Relaxed structures: Rh4NiZn

Films of Rh4NiZn with (010) faces were cut to different thicknesses. Each has the bulk's composition, and bare surfaces. Indices refer to the conventional cell of the ordered crystal (C2/m). The in-plane lattice was held at the bulk's, and all atoms relaxed.

Rh4NiZn (C2/m), relaxed in PBEsol (our DFT code):
{"group": "C2/m", "cell": {"a": 4.564, "b": 7.866, "c": 4.565, "beta": 108.3}, "sites": [["Ni", "2a", 0, 0, 0], ["Rh", "4g", 0, 0.3332, 0], ["Rh", "4h", 0, 0.1653, 0.5], ["Zn", "2d", 0, 0.5, 0.5]]}

Rh4NiZn (C2/m), relaxed in vdW-DF3-opt2 (Quantum ESPRESSO):
{"group": "C2/m", "cell": {"a": 4.593, "b": 7.922, "c": 4.595, "beta": 108.17}, "sites": [["Ni", "2a", 0, 0, 0], ["Rh", "4g", 0, 0.3334, 0], ["Rh", "4h", 0, 0.1651, 0.5], ["Zn", "2d", 0, 0.5, 0.5]]}

Rh4NiZn (C2/m), relaxed in r2SCAN+rVV10 (our DFT code):
{"group": "C2/m", "cell": {"a": 4.565, "b": 7.882, "c": 4.567, "beta": 108.08}, "sites": [["Ni", "2a", 0, 0, 0], ["Rh", "4g", 0, 0.3336, 0], ["Rh", "4h", 0, 0.165, 0.5], ["Zn", "2d", 0, 0.5, 0.5]]}

The (010) surface of Rh4NiZn (C2/m), 3.9 Å film, spin-polarized, relaxed in r2SCAN (our DFT code):
6
Lattice="4.584 0.0081 0 -1.4309 4.3521 0 0 0 15.6245" pbc="T T F"
Rh 0 0 6.584
Rh 1.577 2.18 6.584
Zn 2.292 0.004 7.812
Ni -0.715 2.176 7.812
Rh 0 0 9.041
Rh 1.577 2.18 9.041

The (010) surface of Rh4NiZn (C2/m), 3.9 Å film, spin-polarized, relaxed in PBEsol (our DFT code):
6
Lattice="4.5652 0 0 -1.4327 4.3328 0 0 0 15.6245" pbc="T T F"
Rh 0 0 6.6
Rh 1.566 2.166 6.6
Zn 2.283 0 7.812
Ni -0.716 2.166 7.812
Rh 0 0 9.025
Rh 1.566 2.166 9.025

The (010) surface of Rh4NiZn (C2/m), 3.9 Å film, spin-polarized, relaxed in r2SCAN+rVV10 (our DFT code):
6
Lattice="4.567 0.0087 0 -1.425 4.3365 0 0 0 15.6245" pbc="T T F"
Rh 0 0 6.582
Rh 1.571 2.173 6.582
Zn 2.284 0.004 7.812
Ni -0.712 2.168 7.812
Rh 0 0 9.042
Rh 1.571 2.173 9.042

The (010) surface of Rh4NiZn (C2/m), 7.9 Å film, relaxed in r2SCAN (our DFT code):
12
Lattice="4.584 0.0081 0 -1.4309 4.3521 0 0 0 19.5575" pbc="T T F"
Rh 0 0 6.608
Rh 1.577 2.18 6.587
Zn 2.292 0.004 7.7
Ni -0.715 2.176 7.797
Rh 0 0 9.112
Rh 1.577 2.18 9.094
Rh -0.715 2.176 10.446
Rh 2.292 0.004 10.463
Ni 0 0 11.761
Zn 1.577 2.18 11.857
Rh -0.715 2.176 12.95
Rh 2.292 0.004 12.971

The (010) surface of Rh4NiZn (C2/m), 7.9 Å film, relaxed in PBEsol (our DFT code):
12
Lattice="4.5652 0 0 -1.4327 4.3328 0 0 0 19.5575" pbc="T T F"
Rh 0 0 6.62
Rh 1.566 2.166 6.602
Zn 2.283 0 7.714
Ni -0.716 2.166 7.816
Rh 0 0 9.119
Rh 1.566 2.166 9.105
Rh -0.716 2.166 10.439
Rh 2.283 0 10.452
Ni 0 0 11.741
Zn 1.566 2.166 11.843
Rh -0.716 2.166 12.938
Rh 2.283 0 12.955

The (010) surface of Rh4NiZn (C2/m), 7.9 Å film, relaxed in r2SCAN+rVV10 (our DFT code):
12
Lattice="4.567 0.0087 0 -1.425 4.3365 0 0 0 19.5575" pbc="T T F"
Rh 0 0 6.61
Rh 1.571 2.173 6.589
Zn 2.284 0.004 7.71
Ni -0.712 2.168 7.805
Rh 0 0 9.112
Rh 1.571 2.173 9.095
Rh -0.712 2.168 10.445
Rh 2.284 0.004 10.463
Ni 0 0 11.753
Zn 1.571 2.173 11.848
Rh -0.712 2.168 12.948
Rh 2.284 0.004 12.969

The (010) surface of Rh4NiZn (C2/m), 11.8 Å film, relaxed in r2SCAN (our DFT code):
18
Lattice="4.584 0.0081 0 -1.4309 4.3521 0 0 0 23.4905" pbc="T T F"
Rh 0 0 6.608
Rh 1.577 2.18 6.564
Zn 2.292 0.004 7.689
Ni -0.715 2.176 7.775
Rh 0 0 9.117
Rh 1.577 2.18 9.075
Rh 2.292 0.004 10.444
Rh -0.715 2.176 10.439
Ni 0 0 11.745
Zn 1.577 2.18 11.745
Rh 2.292 0.004 13.047
Rh -0.715 2.176 13.052
Rh 0 0 14.374
Rh 1.577 2.18 14.415
Ni -0.715 2.176 15.716
Zn 2.292 0.004 15.802
Rh 0 0 16.882
Rh 1.577 2.18 16.926

The (010) surface of Rh4NiZn (C2/m), 11.8 Å film, relaxed in PBEsol (our DFT code):
18
Lattice="4.5652 0 0 -1.4327 4.3328 0 0 0 23.4905" pbc="T T F"
Rh 0 0 6.63
Rh 1.566 2.166 6.593
Zn 2.283 0 7.714
Ni -0.716 2.166 7.804
Rh 0 0 9.133
Rh 1.566 2.166 9.097
Rh 2.283 0 10.446
Rh -0.716 2.166 10.442
Ni 0 0 11.745
Zn 1.566 2.166 11.745
Rh 2.283 0 13.044
Rh -0.716 2.166 13.048
Rh 0 0 14.358
Rh 1.566 2.166 14.394
Ni -0.716 2.166 15.687
Zn 2.283 0 15.776
Rh 0 0 16.86
Rh 1.566 2.166 16.898

The (010) surface of Rh4NiZn (C2/m), 11.8 Å film, relaxed in r2SCAN+rVV10 (our DFT code):
18
Lattice="4.567 0.0087 0 -1.425 4.3365 0 0 0 23.4905" pbc="T T F"
Rh 0 0 6.616
Rh 1.571 2.173 6.573
Zn 2.284 0.004 7.704
Ni -0.712 2.168 7.788
Rh 0 0 9.122
Rh 1.571 2.173 9.082
Rh 2.284 0.004 10.448
Rh -0.712 2.168 10.443
Ni 0 0 11.745
Zn 1.571 2.173 11.745
Rh 2.284 0.004 13.042
Rh -0.712 2.168 13.047
Rh 0 0 14.368
Rh 1.571 2.173 14.408
Ni -0.712 2.168 15.702
Zn 2.284 0.004 15.786
Rh 0 0 16.874
Rh 1.571 2.173 16.917

The (010) surface of Rh4NiZn (C2/m), 15.7 Å film, relaxed in r2SCAN (our DFT code):
24
Lattice="4.584 0.0081 0 -1.4309 4.3521 0 0 0 27.4235" pbc="T T F"
Rh 0 0 6.597
Rh 1.577 2.18 6.555
Zn 2.292 0.004 7.677
Ni -0.715 2.176 7.766
Rh 0 0 9.105
Rh 1.577 2.18 9.066
Rh 2.292 0.004 10.425
Rh -0.715 2.176 10.433
Ni 0 0 11.73
Zn 1.577 2.18 11.734
Rh 2.292 0.004 13.031
Rh -0.715 2.176 13.049
Rh 0 0 14.374
Rh 1.577 2.18 14.392
Zn 2.292 0.004 15.689
Ni -0.715 2.176 15.694
Rh 0 0 16.991
Rh 1.577 2.18 16.999
Rh -0.715 2.176 18.319
Rh 2.292 0.004 18.358
Ni 0 0 19.657
Zn 1.577 2.18 19.746
Rh -0.715 2.176 20.826
Rh 2.292 0.004 20.869

The (010) surface of Rh4NiZn (C2/m), 15.7 Å film, relaxed in PBEsol (our DFT code):
24
Lattice="4.5652 0 0 -1.4327 4.3328 0 0 0 27.4235" pbc="T T F"
Rh 0 0 6.628
Rh 1.566 2.166 6.593
Zn 2.283 0 7.713
Ni -0.716 2.166 7.806
Rh 0 0 9.132
Rh 1.566 2.166 9.097
Rh 2.283 0 10.44
Rh -0.716 2.166 10.446
Ni 0 0 11.739
Zn 1.566 2.166 11.745
Rh 2.283 0 13.039
Rh -0.716 2.166 13.056
Rh 0 0 14.368
Rh 1.566 2.166 14.385
Zn 2.283 0 15.679
Ni -0.716 2.166 15.685
Rh 0 0 16.977
Rh 1.566 2.166 16.983
Rh 2.283 0 18.327
Rh -0.716 2.166 18.292
Ni 0 0 19.618
Zn 1.566 2.166 19.71
Rh 2.283 0 20.831
Rh -0.716 2.166 20.795

The (010) surface of Rh4NiZn (C2/m), 15.7 Å film, relaxed in vdW-DF3-opt2 (Quantum ESPRESSO):
24
Lattice="4.5951 0.0054 0 -1.4369 4.3621 0 0 0 27.4235" pbc="T T F"
Rh 1.579 2.184 6.53
Rh 0 0 6.568
Zn 2.298 0.003 7.667
Ni -0.718 2.181 7.758
Rh 0 0 9.094
Rh 1.579 2.184 9.058
Rh 2.298 0.003 10.417
Rh -0.718 2.181 10.423
Ni 0 0 11.723
Zn 1.579 2.184 11.728
Rh 2.298 0.003 13.032
Rh -0.718 2.181 13.048
Rh 0 0 14.376
Rh 1.579 2.184 14.392
Zn 2.298 0.003 15.695
Ni -0.718 2.181 15.701
Rh 0 0 17
Rh 1.579 2.184 17.006
Rh -0.718 2.181 18.329
Rh 2.298 0.003 18.366
Ni 0 0 19.666
Zn 1.579 2.184 19.757
Rh 2.298 0.003 20.893
Rh -0.718 2.181 20.855

The (010) surface of Rh4NiZn (C2/m), 15.7 Å film, relaxed in r2SCAN+rVV10 (our DFT code):
24
Lattice="4.567 0.0087 0 -1.425 4.3365 0 0 0 27.4235" pbc="T T F"
Rh 0 0 6.611
Rh 1.571 2.173 6.569
Zn 2.284 0.004 7.699
Ni -0.712 2.168 7.786
Rh 0 0 9.116
Rh 1.571 2.173 9.079
Rh 2.284 0.004 10.436
Rh -0.712 2.168 10.443
Ni 0 0 11.736
Zn 1.571 2.173 11.739
Rh 2.284 0.004 13.034
Rh -0.712 2.168 13.05
Rh 0 0 14.373
Rh 1.571 2.173 14.39
Zn 2.284 0.004 15.684
Ni -0.712 2.168 15.688
Rh 0 0 16.981
Rh 1.571 2.173 16.987
Rh 2.284 0.004 18.345
Rh -0.712 2.168 18.307
Ni 0 0 19.638
Zn 1.571 2.173 19.724
Rh -0.712 2.168 20.813
Rh 2.284 0.004 20.854
